Monoclinic ZnGa2Se2S2 from first principles

ZnGa2Se2S2 was built from ZnIn2Se4 (R3m) by replacing In by Ga, then replacing 50% of the Se by S in an ordered pattern.

Method
rev-vdW-DF2: plane-wave DFT (VASP), gave the structure

Computing times, on virtual CPUs of a shared Intel Xeon server
Method | k-points | One run
rev-vdW-DF2 (VASP) | 8×5×3 | 4 min on 8 CPUs
r2SCAN+D3(BJ) (VASP) | 8×5×3 | 8.7 min on 8 CPUs
One run is the wall time to compute the 14-atom cell from scratch, at fixed geometry with those k-points, plus any analysis of its bands, orbitals and charges, which differs between methods.

The formation energy's elemental references include the S8 molecule.

Properties
Formation energy (eV/atom): rev-vdW-DF2 gives −0.595
Volume per atom (Å³): rev-vdW-DF2 gives 21.91

It has no band gap in rev-vdW-DF2.

Stability
Its rev-vdW-DF2 energy of mixing from ZnGa2Se4 and ZnGa2S4 in the R3m structure is +8 meV/atom.

Structure
The crystal is monoclinic, Pm (No. 6), with a = 6.563 Å, b = 3.788 Å, c = 12.539 Å, β = 100.2°. Its sites are Zn 1a (0.000, 0, 0.9836), 1b (0.497, 1/2, 0.0056); S 1a (0.108, 0, 0.3027), 1a (0.345, 0, 0.0519), 1a (0.524, 0, 0.5712), 1a (0.926, 0, 0.7826); Se 1b (0.589, 1/2, 0.2920), 1b (0.862, 1/2, 0.0640), 1b (0.022, 1/2, 0.5663), 1b (0.433, 1/2, 0.7915); Ga 1a (0.227, 0, 0.6888), 1b (0.730, 1/2, 0.6858), 1b (0.961, 1/2, 0.3709), 1a (0.459, 0, 0.3880). Zn has 2 S at 2.26 to 2.48 and 2 Se at 2.38 to 2.64 Å.